Relaxed structures: SiCO4

In SiCO4, every Si atom was replaced by Ge or Sn. Each began in the structure of SiCO4, and the atoms and the lattice relaxed within its symmetry.

SiCO4 (C2), relaxed in PBE (VASP):
{"group": "C2", "cell": {"a": 4.527, "b": 7.718, "c": 7.557, "beta": 92.36}, "sites": [["C", "4c", 0.0394, 0.3337, 0.6685], ["O", "2a", 0, 0.6176, 0], ["O", "2b", 0, 0.2537, 0.5], ["O", "4c", 0.0588, 0.5019, 0.3311], ["O", "4c", 0.1118, 0.2301, 0.213], ["O", "4c", 0.1611, 0.8312, 0.2781], ["Si", "4c", 0.0421, 0.6674, 0.7944]]}

GeCO4 (C2), relaxed in PBE (VASP):
{"group": "C2", "cell": {"a": 4.599, "b": 7.879, "c": 7.785, "beta": 92.61}, "sites": [["C", "4c", 0.0348, 0.3354, 0.6628], ["Ge", "4c", 0.0366, 0.6678, 0.7885], ["O", "2a", 0, 0.5984, 0], ["O", "2b", 0, 0.2525, 0.5], ["O", "4c", 0.0876, 0.4948, 0.3432], ["O", "4c", 0.0901, 0.2281, 0.2165], ["O", "4c", 0.1688, 0.8484, 0.2862]]}

SnCO4 (C2), relaxed in PBE (VASP):
{"group": "C2", "cell": {"a": 4.735, "b": 8.292, "c": 8.29, "beta": 92.74}, "sites": [["C", "4c", 0.0328, 0.3369, 0.6525], ["O", "2a", 0, 0.5953, 0], ["O", "2b", 0, 0.2539, 0.5], ["O", "4c", 0.0628, 0.2279, 0.2316], ["O", "4c", 0.114, 0.4799, 0.3531], ["O", "4c", 0.1811, 0.8638, 0.3049], ["Sn", "4c", 0.0287, 0.667, 0.7775]]}

GeCO4 (C2), held on the lattice of SiCO4, relaxed in PBE (VASP):
{"group": "C2", "cell": {"a": 4.527, "b": 7.718, "c": 7.557, "beta": 92.36}, "sites": [["C", "4c", 0.0394, 0.3355, 0.664], ["Ge", "4c", 0.0425, 0.6689, 0.7879], ["O", "2a", 0, 0.5887, 0], ["O", "2b", 0, 0.2466, 0.5], ["O", "4c", 0.0785, 0.2281, 0.2078], ["O", "4c", 0.0927, 0.4952, 0.3457], ["O", "4c", 0.1597, 0.8547, 0.2885]]}
